Relaxed structures from a DFT study of interstitial Zn in BeO (P63mc)

They can include metastable forms and reference structures, such as a clean host or a free molecule. Learned potentials proposed many of the starting structures, and made any amorphous part.

A periodic cell (Be112O112Zn, charge -4), relaxed in r2SCAN:
225
Lattice="-1.3454 11.6517 -4.3705 -9.4179 6.991 4.3705 9.4179 -2.3303 8.741" pbc="T T T"
O -4.072 13.249 -2.675
O -0.011 10.933 -2.584
O -1.362 8.467 -2.334
Be -1.457 10.177 -2.333
O -2.85 10.974 -2.331
Be 0.009 7.755 -2.128
Be -2.727 12.47 -2.109
O -0.004 3.129 -0.525
O -1.342 5.451 -0.527
O 0.041 7.735 -0.461
O 1.346 10.084 -0.521
O -5.333 12.354 -0.518
O -6.503 14.616 -0.529
O -2.749 7.732 -0.443
O -4.088 10.033 -0.437
O -1.352 10.11 -0.414
O -2.674 12.496 -0.439
Be -0.033 1.551 0.039
Be -1.346 3.89 -0.006
Be -2.699 6.201 0.03
Be 0.01 6.206 0.021
Be 1.348 8.543 0.02
Be -1.353 8.556 -0.033
Be -5.384 10.826 0.04
Be -2.696 10.872 -0.034
Be -0.02 10.868 -0.007
Be 2.683 10.861 -0.005
Be -6.659 13.113 0.003
Be -4.021 13.202 0.017
Be -4.07 8.511 0.064
Be -7.745 15.337 0.12
Be -10.035 17.838 0.068
O -3.989 3.886 1.646
O -5.302 6.217 1.628
O 3.902 8.556 1.64
O 2.65 10.881 1.633
O -4.054 13.197 1.648
O -5.369 15.538 1.64
O -0.01 1.582 1.707
O -1.327 3.894 1.659
O 1.354 3.885 1.66
O -2.661 6.203 1.672
O 0.008 6.205 1.67
O 2.672 6.211 1.657
O -4.043 8.532 1.703
O -1.357 8.535 1.671
O 1.31 8.549 1.669
O -6.71 8.553 1.67
O -8.075 10.849 1.667
O -5.395 10.863 1.685
O -2.713 10.875 1.668
O -0.005 10.883 1.664
O -9.399 13.188 1.664
O -6.716 13.175 1.668
O -1.34 13.219 1.668
O -8.012 15.489 1.718
Be 1.333 0.784 2.22
Be -2.673 3.119 2.193
Be 0.009 3.111 2.195
Be 2.702 3.105 2.186
Be -4.025 5.434 2.193
Be -1.332 5.436 2.193
Be 1.35 5.434 2.189
Be 4.036 5.453 2.185
Be -5.397 7.721 2.199
Be -2.69 7.763 2.192
Be -0.02 7.775 2.183
Be 2.645 7.779 2.197
Be -6.734 10.068 2.214
Be -4.042 10.087 2.197
Be -1.357 10.102 2.166
Be 1.331 10.11 2.186
Be 4.038 10.124 2.165
Be -8.073 12.402 2.193
Be -5.383 12.407 2.202
Be -2.699 12.421 2.17
Be 0.006 12.429 2.178
Be -6.692 14.735 2.235
Be -4.042 14.749 2.157
Be -8.118 17.095 2.159
O -4.088 14.723 3.745
O 4.039 0.771 3.832
O -2.615 3.112 3.846
O 0.032 3.131 3.846
O 2.703 3.116 3.835
O 5.377 3.097 3.824
O -6.33 5.147 3.783
O -3.921 5.43 3.844
O -1.308 5.447 3.84
O 1.353 5.446 3.835
O 4.013 5.45 3.833
O -2.681 7.772 3.847
O -0.005 7.778 3.838
O 2.664 7.772 3.845
O 5.314 7.799 3.772
O -4.046 10.084 3.847
O -1.352 10.102 3.826
O 1.341 10.101 3.832
O 4.013 10.109 3.838
O -8.065 12.413 3.848
O -5.394 12.409 3.841
O -2.715 12.42 3.798
O 0.005 12.428 3.8
O 1.35 0.806 3.879
O -5.381 7.727 3.855
O -8.073 7.825 3.884
O -6.72 10.086 3.861
O -6.722 14.738 3.855
Be 6.765 8.583 4.168
Be -4.045 13.211 4.348
Be -1.365 13.218 4.334
Be 0.013 1.574 4.402
Be 2.697 1.552 4.367
Be 5.386 1.557 4.365
Be -3.939 3.875 4.363
Be -1.305 3.894 4.375
Be 1.365 3.895 4.368
Be 4.052 3.901 4.357
Be -5.324 6.158 4.372
Be -2.652 6.224 4.375
Be 0.015 6.231 4.363
Be 2.695 6.227 4.369
Be 5.384 6.265 4.362
Be -6.75 8.496 4.398
Be -4.047 8.527 4.372
Be -1.346 8.563 4.374
Be 1.339 8.557 4.377
Be 4.034 8.561 4.363
Be -8.072 10.856 4.372
Be -5.387 10.862 4.38
Be -2.693 10.876 4.361
Be -0.002 10.889 4.391
Be 2.692 10.868 4.362
Be -6.728 13.195 4.383
Be -5.38 15.537 4.382
O -3.128 15.71 5.736
O 1.533 13.093 5.849
O -1.408 13.151 5.901
O 6.593 -0.666 5.991
O 2.698 1.56 6
O 5.363 1.597 6
O -1.338 3.896 6.009
O 1.354 3.897 6.003
O 4.041 3.902 5.999
O 6.721 3.886 6.027
O -5.373 6.206 6.027
O -2.686 6.227 6.014
O 0.004 6.23 5.994
O 2.689 6.217 6.012
O 5.365 6.215 6.048
O -4.04 8.539 6.02
O -1.349 8.547 6.02
O 1.338 8.529 6.021
O 4.003 8.525 6.028
O 0.011 10.826 5.994
O 2.714 10.828 6.018
O -5.381 10.879 6.029
O -2.7 10.859 5.997
O -4.082 13.212 5.979
O -6.717 8.554 6.053
Be 4.052 0.772 6.521
Be 6.709 0.777 6.55
Be 2.709 3.108 6.525
Be 5.38 3.117 6.549
Be -1.342 5.463 6.541
Be 1.344 5.456 6.538
Be -1.32 10.136 6.547
Be 2.768 12.376 6.532
Be -2.703 12.451 6.514
Be -4.108 14.806 6.477
Be 0.004 3.119 6.556
Be 8.076 3.115 6.551
Be -4.034 5.438 6.559
Be 4.032 5.442 6.564
Be -5.386 7.754 6.553
Be -2.688 7.776 6.562
Be -0.006 7.778 6.559
Be 2.679 7.764 6.563
Be 5.344 7.771 6.635
Be -4.027 10.099 6.55
Be 1.338 10.103 6.556
Be 4.051 10.067 6.563
Be 0.105 12.679 6.582
Be -0.799 14.564 6.602
Be 6.702 5.422 6.653
O -1.606 15.613 7.346
O 4.075 0.754 8.144
O 2.721 3.088 8.129
O -1.348 5.49 8.136
O 1.339 5.465 8.15
O -2.819 12.358 8.134
Be 0.258 13.934 8.062
O 6.713 0.829 8.212
O -0.013 3.129 8.169
O 5.381 3.109 8.198
O -4.04 5.429 8.193
O 4.011 5.419 8.214
O 2.687 7.737 8.22
O -2.688 7.792 8.193
O -0.006 7.77 8.206
O 1.404 10.016 8.218
O -1.319 10.124 8.209
O 0.412 12.277 8.156
O 7.976 -1.401 8.297
Be 2.734 1.527 8.66
Be 5.384 1.567 8.729
Be -1.422 3.92 8.669
Be 1.375 3.902 8.659
Be -0.016 6.201 8.743
Be -1.343 8.56 8.741
Be -2.685 10.892 8.731
Be 0.076 10.869 8.735
Be 6.686 -0.726 8.76
Be 4.032 3.87 8.758
Be -2.693 6.216 8.79
Be 2.675 6.19 8.766
Be 1.35 8.505 8.754
Zn -1.58 13.67 8.9
O 1.56 3.969 10.184
O 0.014 6.202 10.371
O -1.347 8.554 10.39
Be 2.638 2.919 10.909
Be -0.022 7.725 10.932
Be -1.089 5.114 11.031
Be 1.333 5.365 10.961

A periodic cell (Be112O112Zn, charge -3, net moment 1 μB), relaxed in r2SCAN:
225
Lattice="-1.3454 11.6517 -4.3705 -9.4179 6.991 4.3705 9.4179 -2.3303 8.741" pbc="T T T"
O -4.073 13.243 -2.677
O -0.009 10.924 -2.611
O -2.785 10.946 -2.529
O -1.344 8.46 -2.352
Be -1.383 10.131 -2.196
Be -2.717 12.455 -2.152
Be 0.022 7.738 -2.113
O -0.004 3.138 -0.53
O -1.344 5.451 -0.526
O -2.74 7.737 -0.452
O 0.04 7.737 -0.456
O -4.053 10.058 -0.483
O -1.351 10.115 -0.459
O 1.346 10.086 -0.521
O -5.336 12.36 -0.525
O -2.675 12.452 -0.484
O -6.518 14.62 -0.534
Be -0.038 1.586 0.028
Be -1.352 3.894 -0.005
Be -2.699 6.203 0.027
Be 0.009 6.202 0.024
Be -4.06 8.523 0.043
Be -1.35 8.545 -0.019
Be 1.353 8.542 0.024
Be -5.374 10.832 0.02
Be -2.693 10.871 0.001
Be -0.005 10.875 -0.001
Be 2.688 10.862 0
Be -6.659 13.113 0.004
Be -4.015 13.191 0.001
Be -9.991 17.886 -0.023
Be -7.738 15.333 0.135
O -5.325 6.207 1.638
O 3.911 8.555 1.643
O 2.65 10.883 1.64
O -4.045 13.192 1.635
O -5.372 15.536 1.638
O -0.003 1.58 1.691
O -3.999 3.888 1.65
O -1.329 3.891 1.656
O 1.353 3.883 1.656
O -2.668 6.205 1.668
O 0.005 6.205 1.67
O 2.67 6.21 1.655
O -6.711 8.549 1.661
O -4.043 8.533 1.686
O -1.355 8.541 1.664
O 1.312 8.55 1.671
O -8.069 10.853 1.662
O -5.386 10.86 1.668
O -2.705 10.87 1.666
O -0.009 10.881 1.659
O -9.397 13.183 1.671
O -6.713 13.177 1.664
O -1.349 13.214 1.653
O -8.015 15.491 1.717
Be 1.342 0.783 2.209
Be -2.673 3.117 2.194
Be 0.01 3.11 2.194
Be 2.699 3.103 2.187
Be -4.021 5.434 2.195
Be -1.334 5.434 2.194
Be 1.347 5.431 2.19
Be 4.03 5.447 2.178
Be -5.394 7.732 2.196
Be -2.69 7.764 2.19
Be -0.017 7.773 2.186
Be 2.649 7.777 2.194
Be -6.73 10.071 2.204
Be -4.042 10.084 2.197
Be -1.351 10.1 2.179
Be 1.332 10.108 2.188
Be 4.04 10.124 2.167
Be -8.067 12.401 2.197
Be -5.377 12.406 2.193
Be -2.698 12.423 2.173
Be -0.001 12.432 2.175
Be -6.689 14.733 2.241
Be -4.042 14.747 2.153
Be -8.101 17.099 2.168
O -4.087 14.721 3.743
O 4.038 0.768 3.835
O -2.62 3.103 3.844
O 0.026 3.12 3.843
O 2.699 3.113 3.836
O 5.372 3.088 3.825
O -6.353 5.158 3.816
O -3.929 5.427 3.843
O -1.311 5.443 3.839
O 1.349 5.442 3.835
O 4.003 5.447 3.828
O -2.681 7.774 3.843
O -0.008 7.777 3.839
O 2.66 7.773 3.843
O 5.314 7.793 3.785
O -4.044 10.085 3.842
O -1.349 10.104 3.833
O 1.333 10.104 3.838
O 4.007 10.112 3.839
O -8.065 12.415 3.848
O -5.393 12.408 3.834
O -2.713 12.42 3.801
O 0.001 12.434 3.803
O 1.353 0.797 3.869
O -5.38 7.727 3.85
O -8.07 7.824 3.878
O -6.72 10.088 3.853
O -6.72 14.74 3.858
Be 6.713 8.593 4.231
Be 5.359 6.241 4.349
Be -4.048 13.21 4.345
Be -1.369 13.224 4.335
Be 0.011 1.562 4.384
Be 2.698 1.553 4.368
Be 5.383 1.551 4.368
Be -3.939 3.871 4.365
Be -1.308 3.891 4.372
Be 1.36 3.891 4.368
Be 4.046 3.895 4.357
Be -5.316 6.163 4.383
Be -2.651 6.222 4.373
Be 0.013 6.227 4.364
Be 2.686 6.226 4.367
Be -6.742 8.505 4.394
Be -4.044 8.528 4.371
Be -1.346 8.561 4.376
Be 1.334 8.556 4.376
Be 4.022 8.562 4.358
Be -8.069 10.861 4.371
Be -5.386 10.863 4.376
Be -2.695 10.875 4.363
Be -0.004 10.897 4.384
Be 2.684 10.873 4.361
Be -6.726 13.194 4.382
Be -5.376 15.536 4.382
O -3.097 15.687 5.745
O 1.488 13.122 5.882
O -1.399 13.162 5.916
O 6.613 -0.68 5.999
O 2.692 1.56 6.005
O 5.363 1.591 6.006
O -1.341 3.894 6.005
O 1.351 3.894 6.004
O 4.042 3.902 6.001
O 6.725 3.882 6.025
O -5.369 6.209 6.032
O -2.685 6.227 6.012
O 0.006 6.231 5.997
O 2.693 6.219 6.011
O 5.38 6.214 6.035
O -4.039 8.539 6.017
O 1.34 8.541 6.022
O 4.017 8.533 6.022
O -6.715 8.551 6.045
O -1.343 8.555 6.023
O 2.707 10.841 6.017
O -5.383 10.874 6.024
O -2.701 10.859 5.997
O 0.01 10.872 6.013
O -4.083 13.21 5.979
Be 4.047 0.775 6.527
Be 6.71 0.774 6.55
Be 0 3.118 6.549
Be 2.706 3.111 6.525
Be 5.38 3.115 6.548
Be -1.342 5.461 6.539
Be 1.346 5.455 6.535
Be -1.329 10.134 6.55
Be -2.714 12.446 6.507
Be 2.754 12.387 6.531
Be -4.102 14.802 6.476
Be 8.076 3.108 6.556
Be -4.029 5.437 6.563
Be 4.038 5.445 6.556
Be 6.71 5.412 6.646
Be -5.382 7.757 6.558
Be -2.687 7.777 6.561
Be -0.002 7.778 6.559
Be 2.687 7.767 6.557
Be 5.371 7.776 6.59
Be -4.031 10.095 6.551
Be 1.343 10.105 6.558
Be 4.046 10.075 6.56
Be 0.066 12.582 6.554
Be -0.834 14.592 6.629
O -1.629 15.641 7.404
O 2.717 3.094 8.135
O -1.346 5.486 8.137
O -2.834 12.341 8.125
Be 0.267 13.925 8.063
O 4.063 0.762 8.158
O 6.705 0.837 8.212
O -0.011 3.126 8.165
O 5.378 3.114 8.201
O -4.036 5.43 8.197
O 4.02 5.428 8.209
O 1.341 5.466 8.15
O 2.695 7.743 8.211
O -2.688 7.791 8.194
O -0.001 7.774 8.205
O 1.396 10.032 8.216
O -1.321 10.124 8.208
O 0.36 12.307 8.199
O 7.968 -1.382 8.319
Be 2.724 1.537 8.671
Be 5.377 1.572 8.732
Be -1.419 3.917 8.667
Be 1.366 3.904 8.656
Be 4.032 3.876 8.748
Be -0.017 6.204 8.739
Be 1.354 8.511 8.75
Be -1.344 8.556 8.741
Be -2.696 10.878 8.73
Be 6.671 -0.71 8.762
Be -2.686 6.216 8.789
Be 2.678 6.196 8.753
Be 0.066 10.861 8.752
Zn -1.585 13.633 8.874
O 1.529 3.963 10.195
O 0.012 6.204 10.372
O -1.346 8.552 10.39
Be 2.673 2.99 10.891
Be 1.335 5.39 10.942
Be -0.018 7.732 10.925
Be -1.112 5.135 11.038

A periodic cell (Be112O112Zn, charge -1, net moment 1 μB), relaxed in r2SCAN:
225
Lattice="-1.3454 11.6517 -4.3705 -9.4179 6.991 4.3705 9.4179 -2.3303 8.741" pbc="T T T"
O -2.71 10.902 -2.696
O -0.003 10.889 -2.678
O -4.039 13.226 -2.707
O -1.43 8.559 -2.284
Be -2.691 12.447 -2.177
Be -1.366 10.133 -2.088
O 0.007 3.139 -0.535
O -1.339 5.458 -0.532
O 0.041 7.757 -0.484
O -4.019 10.08 -0.519
O 1.351 10.091 -0.525
O -5.322 12.388 -0.535
O -2.67 12.433 -0.526
O -6.461 14.712 -0.511
O -2.75 7.731 -0.428
O -1.336 10.153 -0.449
Be -0.012 1.589 -0.009
Be -1.339 3.907 -0.006
Be -2.7 6.197 0.036
Be 0.013 6.22 0.013
Be -4.058 8.533 0.043
Be -1.347 8.543 -0.02
Be 1.362 8.539 0.021
Be -5.36 10.847 0.003
Be -2.688 10.883 0.028
Be 0.017 10.888 0.028
Be 2.697 10.866 -0.001
Be -6.65 13.14 -0.007
Be -4.001 13.205 -0.002
Be -7.734 15.33 0.14
O -3.999 3.888 1.647
O -1.325 3.892 1.647
O 2.697 10.875 1.641
O -9.397 13.221 1.638
O -4.026 13.209 1.643
O -1.339 13.206 1.644
O 0.007 1.563 1.654
O 1.358 3.887 1.651
O -5.373 6.21 1.654
O -2.684 6.199 1.678
O 0.002 6.211 1.663
O 2.68 6.217 1.65
O -4.047 8.543 1.681
O -1.345 8.541 1.656
O -6.717 8.552 1.655
O 1.352 8.55 1.665
O 4.034 8.556 1.656
O -8.062 10.866 1.664
O -5.373 10.871 1.654
O -2.7 10.873 1.664
O 0.015 10.878 1.665
O -6.699 13.195 1.656
O -7.993 15.506 1.707
O -5.334 15.541 1.676
Be 1.355 0.792 2.202
Be -2.664 3.119 2.19
Be 0.014 3.114 2.182
Be 2.701 3.111 2.188
Be -4.034 5.431 2.195
Be -1.337 5.437 2.196
Be 1.344 5.44 2.189
Be 4.022 5.444 2.184
Be -5.389 7.754 2.196
Be -2.688 7.764 2.187
Be 0 7.771 2.182
Be 2.695 7.773 2.188
Be -6.717 10.097 2.193
Be -4.039 10.093 2.201
Be -1.344 10.094 2.176
Be 1.358 10.101 2.188
Be 4.043 10.107 2.185
Be -8.059 12.431 2.181
Be -5.363 12.419 2.187
Be -2.69 12.425 2.177
Be 0.009 12.431 2.178
Be -6.664 14.737 2.242
Be -9.426 14.773 2.211
Be -4.003 14.758 2.195
Be -8.065 17.083 2.194
O 1.361 0.787 3.846
O 4.041 0.76 3.836
O -2.598 3.11 3.84
O 0.031 3.109 3.834
O 2.693 3.105 3.834
O 5.36 3.059 3.832
O -6.701 5.362 3.847
O -1.333 5.442 3.845
O 1.326 5.441 3.837
O 3.948 5.44 3.834
O -5.382 7.748 3.848
O -2.686 7.769 3.841
O -0.001 7.773 3.836
O 2.678 7.774 3.836
O 5.354 7.785 3.838
O -6.709 10.115 3.843
O -4.041 10.088 3.842
O -1.347 10.091 3.818
O 1.353 10.097 3.828
O 4.026 10.111 3.838
O -8.062 12.434 3.836
O -5.379 12.426 3.833
O -2.71 12.415 3.8
O 0.007 12.428 3.808
O -4.026 14.76 3.828
O -4.01 5.436 3.852
O -8.029 7.847 3.851
O -6.696 14.754 3.864
Be 0 10.867 4.342
Be -1.367 13.2 4.329
Be 5.383 1.539 4.367
Be 0.017 1.557 4.372
Be 2.704 1.555 4.366
Be -3.897 3.887 4.396
Be -1.294 3.889 4.375
Be 1.358 3.888 4.367
Be 4.033 3.882 4.36
Be -5.365 6.197 4.379
Be -2.675 6.223 4.373
Be -0.001 6.225 4.372
Be 2.653 6.223 4.372
Be 5.278 6.209 4.365
Be -8.171 6.318 4.431
Be -4.035 8.535 4.371
Be -1.343 8.549 4.368
Be 1.343 8.55 4.371
Be -6.708 8.568 4.382
Be 4.02 8.554 4.368
Be 6.647 8.69 4.37
Be -8.062 10.885 4.368
Be -5.373 10.881 4.375
Be -2.69 10.868 4.354
Be 2.688 10.879 4.365
Be -6.719 13.202 4.379
Be -4.037 13.21 4.359
Be -5.358 15.539 4.386
O -1.424 13.149 5.913
O 1.458 13.201 5.882
O 6.723 -0.759 6.011
O 2.702 1.556 6.009
O 5.389 1.556 6.012
O -1.322 3.89 6.02
O 1.355 3.889 6.011
O 4.043 3.889 6.01
O 6.722 3.893 6.03
O -5.374 6.207 6.024
O -2.681 6.217 6.023
O 0.002 6.22 6.019
O 2.683 6.216 6.02
O 5.36 6.212 6.037
O -4.036 8.532 6.018
O -1.342 8.543 6.019
O 1.352 8.533 6.015
O 4.036 8.544 6.023
O -6.713 8.55 6.033
O -2.704 10.842 5.99
O 0.005 10.841 5.962
O -5.379 10.877 6.024
O 2.708 10.868 6.022
O -4.076 13.215 5.991
O -2.715 15.548 5.986
Be 0.073 12.436 6.429
Be 4.051 0.774 6.538
Be 6.736 0.791 6.549
Be 2.701 3.114 6.537
Be 8.082 3.131 6.546
Be -1.337 10.114 6.535
Be -2.737 12.407 6.515
Be 2.734 12.416 6.55
Be -4.022 14.767 6.542
Be 0.014 3.11 6.551
Be 5.383 3.106 6.552
Be -4.018 5.439 6.567
Be -1.335 5.442 6.56
Be 1.344 5.443 6.551
Be 4.022 5.437 6.561
Be -5.375 7.762 6.56
Be -2.682 7.77 6.555
Be 0.005 7.772 6.556
Be 2.694 7.764 6.559
Be 5.381 7.766 6.566
Be -4.036 10.087 6.554
Be 1.36 10.092 6.562
Be 4.051 10.092 6.556
Be -1.26 14.723 6.598
Be 6.666 5.418 6.683
O 0.674 12.154 7.971
Be 0.149 13.627 7.997
O -2.986 12.312 8.123
O -1.454 15.273 8.101
O 7.992 -1.409 8.214
O 4.062 0.767 8.168
O 6.72 0.827 8.2
O 0.006 3.112 8.18
O 2.699 3.118 8.168
O 5.376 3.106 8.207
O -4.026 5.439 8.21
O -1.341 5.444 8.201
O 1.343 5.448 8.189
O 4.027 5.428 8.214
O 2.718 7.733 8.209
O -2.677 7.777 8.201
O 0.006 7.761 8.207
O 1.435 9.976 8.213
O -1.317 10.131 8.19
Be 6.688 -0.708 8.747
Be 2.723 1.556 8.666
Be 5.381 1.566 8.736
Be -1.336 3.884 8.748
Be 1.348 3.893 8.711
Be 4.036 3.88 8.742
Be -2.679 6.223 8.741
Be 0 6.212 8.744
Be 2.692 6.199 8.746
Be -1.327 8.565 8.733
Be -2.723 10.859 8.727
Be 0.107 10.862 8.705
Be 1.376 8.493 8.752
Zn -1.502 13.232 8.885
O 1.377 3.934 10.322
O 0 6.221 10.396
O -1.335 8.563 10.385
Be 2.653 3.067 10.853
Be -1.348 5.434 10.933
Be 1.35 5.444 10.929
Be 0.004 7.773 10.926

A periodic cell (Be112O112Zn, charge +1, net moment 1 μB), relaxed in r2SCAN:
225
Lattice="-1.3454 11.6517 -4.3705 -9.4179 6.991 4.3705 9.4179 -2.3303 8.741" pbc="T T T"
O -1.309 8.616 -2.724
O -2.692 10.888 -2.722
O 0.007 10.896 -2.719
O -4.037 13.209 -2.718
Be -1.332 10.134 -2.186
Be -2.689 12.428 -2.177
O 0.019 3.095 -0.53
O -1.399 5.403 -0.486
O -2.69 7.788 -0.527
O -0.018 7.752 -0.535
O -4.038 10.102 -0.538
O -1.349 10.109 -0.532
O 1.328 10.082 -0.538
O -5.381 12.428 -0.531
O -2.696 12.43 -0.531
O -6.742 14.747 -0.501
Be 0.017 1.531 0.005
Be 0.025 6.227 0.016
Be 1.339 8.536 -0.001
Be -4.048 8.569 0.004
Be -1.336 8.573 0.008
Be -5.381 10.877 0.002
Be -2.695 10.88 0.004
Be -0.004 10.877 0.002
Be 2.671 10.852 -0.011
Be -6.726 13.194 0.017
Be -4.038 13.197 0.018
Be -1.351 13.199 0.01
Be -8.081 15.535 0.017
Be -5.389 15.528 0.025
Be -1.208 3.801 0.135
Be -2.696 6.388 0.194
O 1.339 3.882 1.65
O 2.68 6.209 1.646
O -6.722 8.543 1.649
O 1.325 8.52 1.648
O 4.03 8.532 1.65
O 2.646 10.803 1.647
O -8.062 10.867 1.65
O -9.368 13.204 1.643
O -0.002 1.557 1.654
O -1.338 3.874 1.702
O -5.397 6.223 1.694
O -0.009 6.204 1.653
O -4.036 8.544 1.659
O -1.35 8.549 1.658
O -5.378 10.871 1.651
O -2.696 10.872 1.653
O -0.009 10.871 1.652
O -6.717 13.197 1.662
O -4.038 13.198 1.66
O -1.354 13.199 1.655
O -8.07 15.535 1.66
O -5.386 15.53 1.664
O -4.057 3.846 1.75
O -2.671 6.247 1.751
Be 1.349 0.782 2.188
Be -2.693 3.083 2.244
Be 0.022 3.091 2.226
Be 2.687 3.104 2.174
Be -4.052 5.443 2.237
Be -1.33 5.441 2.243
Be 1.348 5.433 2.192
Be 4.035 5.447 2.169
Be -5.385 7.778 2.208
Be -2.69 7.809 2.247
Be -0.008 7.762 2.194
Be 2.683 7.761 2.18
Be -6.718 10.095 2.183
Be -4.038 10.102 2.192
Be -1.351 10.105 2.19
Be 1.319 10.064 2.182
Be 4.024 10.077 2.171
Be -8.052 12.42 2.183
Be -5.377 12.422 2.192
Be -2.695 12.423 2.191
Be -0.011 12.425 2.181
Be -9.412 14.772 2.176
Be -6.728 14.754 2.192
Be -4.043 14.753 2.194
Be -8.077 17.089 2.185
O 3.993 0.748 3.782
O 1.334 0.776 3.837
O 2.67 3.102 3.815
O -6.732 5.432 3.848
O 1.344 5.436 3.839
O 4.031 5.462 3.811
O -8.068 7.766 3.832
O -5.38 7.769 3.849
O -0.005 7.76 3.837
O 2.686 7.778 3.829
O 5.379 7.785 3.831
O -6.722 10.099 3.835
O -4.038 10.099 3.841
O -1.349 10.1 3.838
O 1.334 10.088 3.835
O 4.036 10.112 3.832
O -8.087 12.421 3.839
O -5.388 12.425 3.839
O -2.694 12.427 3.838
O -0.002 12.427 3.832
O -6.736 14.751 3.84
O -4.04 14.758 3.839
O -2.691 3.1 3.866
O -0.003 3.102 3.852
O 5.381 3.109 3.861
O -4.039 5.433 3.861
O -1.343 5.43 3.864
O -2.693 7.778 3.868
Be 5.357 1.47 4.267
Be 3.98 3.919 4.316
Be 5.38 6.23 4.348
Be 2.679 1.548 4.354
Be -1.347 3.876 4.398
Be 1.334 3.883 4.378
Be -8.07 6.218 4.374
Be -5.387 6.211 4.381
Be -2.693 6.212 4.39
Be 0.002 6.212 4.384
Be 2.684 6.23 4.366
Be -6.726 8.545 4.367
Be -1.341 8.549 4.377
Be 1.338 8.54 4.37
Be 4.032 8.546 4.366
Be 6.728 8.548 4.367
Be -4.041 8.552 4.388
Be 2.669 10.847 4.375
Be 5.379 10.841 4.385
Be -8.046 10.871 4.374
Be -5.377 10.876 4.372
Be -2.694 10.876 4.371
Be -0.004 10.873 4.367
Be -6.728 13.203 4.372
Be -4.041 13.206 4.364
Be -1.348 13.204 4.364
Be 1.319 13.202 4.374
Be -5.387 15.528 4.37
Be -2.69 15.527 4.37
O 5.316 1.233 5.846
O 6.972 4.102 5.843
O 3.846 3.995 5.946
O 2.684 1.549 6.014
O -1.357 3.877 6.035
O 1.304 3.884 6.026
O -5.386 6.205 6.017
O -2.693 6.206 6.025
O -0.005 6.214 6.024
O 5.381 6.225 6.011
O 2.669 6.251 6.019
O -4.042 8.547 6.032
O -1.339 8.543 6.013
O -6.737 8.551 6.007
O 1.342 8.551 6.017
O 4.035 8.554 6.017
O -5.383 10.876 6.024
O -2.694 10.876 6.022
O 0.005 10.88 6.012
O 2.687 10.87 6.026
O -4.043 13.211 6.004
O -1.337 13.208 6.008
O 1.347 13.203 6.028
O -2.685 15.526 6.021
Zn 5.416 3.09 6.348
Be 6.722 0.724 6.394
Be 8.111 3.134 6.393
Be 3.99 0.692 6.523
Be 2.638 3.113 6.547
Be 4.002 5.482 6.545
Be 6.774 5.519 6.522
Be -5.403 7.757 6.531
Be -2.684 7.76 6.531
Be 0.006 7.764 6.545
Be 5.379 7.78 6.549
Be -1.335 10.097 6.527
Be -2.693 12.449 6.523
Be -4.038 14.757 6.548
Be -1.342 14.757 6.549
Be -0.018 3.101 6.562
Be -4.042 5.433 6.557
Be -1.346 5.431 6.557
Be 1.337 5.442 6.554
Be 2.683 7.784 6.554
Be -4.039 10.101 6.555
Be 1.341 10.094 6.553
Be 4.031 10.095 6.564
Be -0.006 12.429 6.552
Be 2.655 12.401 6.617
Be 6.686 2.352 7.835
O -2.691 12.48 8.147
O 8.071 -1.538 8.207
O 4.018 0.761 8.214
O 0.002 3.103 8.209
O 2.709 3.104 8.21
O -4.043 5.431 8.207
O -1.337 5.426 8.204
O 1.355 5.431 8.206
O 4.047 5.424 8.209
O -2.671 7.744 8.165
O 0.018 7.755 8.189
O 2.698 7.767 8.206
O -1.318 10.09 8.162
O 1.355 10.092 8.202
O -0.003 12.43 8.206
O -1.343 14.777 8.199
O 6.727 0.835 8.252
O 5.435 3.074 8.514
Be -2.632 10.938 8.634
Be 1.344 3.882 8.741
Be -2.685 6.186 8.716
Be 0.008 6.205 8.733
Be 2.692 6.216 8.74
Be -1.326 8.531 8.674
Be 1.354 8.539 8.735
Be 0.023 10.878 8.718
Be -1.341 13.23 8.729
Be 4.006 3.901 8.802
Be 5.227 1.466 8.934
O -1.311 8.522 10.332
O 1.35 3.881 10.39
O -2.668 6.166 10.383
O 0.01 6.205 10.389
Be 2.679 3.104 10.948
Be -1.331 5.418 10.919
Be 1.354 5.432 10.922
Be 0.021 7.753 10.903
